Computed properties of GeAs2CTe5 (P3m1)

The starting structure is that of Ge2As2Te5 (P-3m1), with half of the Ge replaced by C in one ordered arrangement.

rev-vdW-DF2: plane-wave DFT (VASP), gave the structure

Computing times, on virtual CPUs of a shared server
Method | k-points | One run
rev-vdW-DF2 (VASP) | 9×9×2 | 5.9 min on 4 CPUs
r2SCAN+rVV10 (VASP) | 9×9×2 | 12 min on 2 CPUs
One run is the wall time to compute the 9-atom cell from scratch, at fixed geometry with those k-points, plus any analysis of its bands, orbitals and charges, which differs between methods.

A machine-learned potential finds that this structure, once disturbed, distorts and gains at least 48 meV per atom. The density of states is a broadened average over interpolated bands, and can be 20% or more from the value at the Fermi level itself. The orbitals' densities at the program's own Fermi level add up to more than the rev-vdW-DF2 density of states. Two such values in three are over 10% too low, and some by half. The formation energy's elemental references include diamond-cubic C.

The crystal is trigonal (P3m1). Its primitive cell in POSCAR format:
GeAs2CTe5
1.0
3.9942 0 0
-1.9971 3.4591 0
0 0 16.2941
C Ge As Te
1 1 2 5
Direct
0.3333 0.6667 0.632
0.6667 0.3333 0.4142
0 0 0.8181
0 0 0.1754
0.6667 0.3333 0.6876
0.3333 0.6667 0.9153
0.6667 0.3333 0.0664
0 0 0.5101
0.3333 0.6667 0.2809

Property | rev-vdW-DF2
Formation energy (eV/atom) | 0.442
Volume per atom (Å³) | 25.01
Density of states at E_F (states/eV per atom) | 0.16

It has no band gap in rev-vdW-DF2, and the states at the Fermi level are mainly Te p and C p.

In rev-vdW-DF2 it is unstable against its elements.